Orthorhombic Cd3FeO4 from first principles

Cd3FeO4 was derived from FeO (Fm-3m) by relaxing it anew from a structure of space group P42/mmc, then replacing 75% of the Fe by Cd in an ordered pattern.

How was it computed?
The geometry is from PBE (420 eV cutoff) under symmetry constraints. Values from the machine-learned potential PET-OMat-S follow a separate relaxation.

Computing times, on virtual CPUs of a shared Intel Xeon (Granite Rapids) server
Method | k-points | One run
PBE | 9×9×9 | 73 s on 4 CPUs
PET-OMat-S | n/a | under 1 s on 1 CPU
One run is the wall time to compute the 8-atom cell from scratch, at fixed geometry with those k-points, plus any analysis of its bands, orbitals and charges, which differs between methods.

A machine-learned potential finds that this structure, once disturbed, distorts and gains at least 120 meV per atom. The density of states is a broadened average over interpolated bands, and can be 20% or more from the value at the Fermi level itself. PBE often misses the gap of magnetic compounds like this one. Bulk Cd3FeO4 was computed with parallel spins. At its relaxed geometry under PBE, the lower of two antiparallel starts ends about 30 meV per magnetic atom lower, so the moment, gap and stability given are not the ground state's.

Where are the atoms?
data_Cd3FeO4
_symmetry_space_group_name_H-M 'Fmmm'
_symmetry_Int_Tables_number 69
_cell_length_a 6.471
_cell_length_b 6.682
_cell_length_c 11.179
_cell_angle_alpha 90
_cell_angle_beta 90
_cell_angle_gamma 90
loop_
_atom_site_label
_atom_site_fract_x
_atom_site_fract_y
_atom_site_fract_z
O1 0.2071 0 0.1164
Cd1 0.25 0.25 0.25
Cd2 0 0 0.5
Fe1 0 0 0

What does the calculation predict?
Property | Method and value
Formation energy (eV/atom) | PBE gives −0.883
Spin moment per atom (μB) | PBE gives 0.31
Volume per atom (Å³) | PBE gives 15.11, PET-OMat-S gives 15.65
Density of states within 0.4 eV of E_F (states/eV per atom) | PBE gives 0.33

It has no band gap in PBE.

What is known of its stability?
At 0 K, PET-OMat-S finds it unstable against strain.